Relaxed structures: MnCo

Films of MnCo with (11-20) faces were cut to different thicknesses. Each has the bulk's composition, and bare surfaces. The in-plane lattice was held at the bulk's, and all atoms relaxed.

MnCo (P-6m2), relaxed in PBEsol (VASP):
{"group": "P-6m2", "cell": {"a": 2.435, "c": 3.898}, "sites": [["Co", "1e", "2/3", "1/3", 0], ["Mn", "1b", 0, 0, 0.5]]}

MnCo (P-6m2), relaxed in WC (SIESTA):
{"group": "P-6m2", "cell": {"a": 2.442, "c": 3.911}, "sites": [["Co", "1e", "2/3", "1/3", 0], ["Mn", "1b", 0, 0, 0.5]]}

The (11-20) surface of MnCo (P-6m2), 3.7 Å film, relaxed in PBEsol (VASP) (doubtful):
6
Lattice="3.8975 0 0 0 4.2173 0 0 0 15.4446" pbc="T T F"
Co 0 2.023 6.587
Mn 1.949 0.819 6.678
Mn 1.949 2.875 7.722
Co 0 4.094 7.722
Mn 1.949 0.819 8.766
Co 0 2.023 8.857

The (11-20) surface of MnCo (P-6m2), 3.7 Å film, relaxed in WC (SIESTA) (doubtful):
6
Lattice="3.9109 0 0 0 4.2286 0 0 0 15.4446" pbc="T T F"
Co 0 2.034 6.589
Mn 1.955 0.817 6.683
Mn 1.955 2.878 7.722
Co 0 4.105 7.722
Mn 1.955 0.817 8.762
Co 0 2.034 8.856

The (11-20) surface of MnCo (P-6m2), 4.9 Å film, spin-polarized, relaxed in PBEsol (VASP) (doubtful):
8
Lattice="3.8975 0 0 0 4.2173 0 0 0 16.6668" pbc="T T F"
Mn 1.949 0.651 6.428
Co 0 2.152 6.579
Co 0 0.027 7.691
Mn 1.949 2.793 7.656
Mn 1.949 0.684 9.011
Co 0 2.135 8.976
Co 0 0.044 10.088
Mn 1.949 2.76 10.239

The (11-20) surface of MnCo (P-6m2), 6.1 Å film, spin-polarized, relaxed in PBEsol (VASP) (doubtful):
10
Lattice="3.8975 0 0 0 4.2173 0 0 0 17.8891" pbc="T T F"
Mn 1.949 0.625 6.412
Co 0 2.169 6.571
Co 0 0.017 7.701
Mn 1.949 2.794 7.722
Mn 1.949 0.716 8.945
Co 0 2.131 8.945
Co 0 0.017 10.188
Mn 1.949 2.794 10.167
Co 0 2.169 11.319
Mn 1.949 0.625 11.477

The (11-20) surface of MnCo (P-6m2), 7.3 Å film, spin-polarized, relaxed in PBEsol (VASP) (doubtful):
12
Lattice="3.8975 0 0 0 4.2173 0 0 0 19.1114" pbc="T T F"
Mn 1.949 0.626 6.329
Co 0 2.165 6.587
Co 0 0.047 7.678
Mn 1.949 2.78 7.761
Mn 1.949 0.709 8.891
Co 0 2.107 8.986
Co 0 4.216 10.126
Mn 1.949 2.818 10.22
Mn 1.949 0.671 11.35
Co 0 2.156 11.433
Co 0 0.056 12.525
Mn 1.949 2.735 12.782
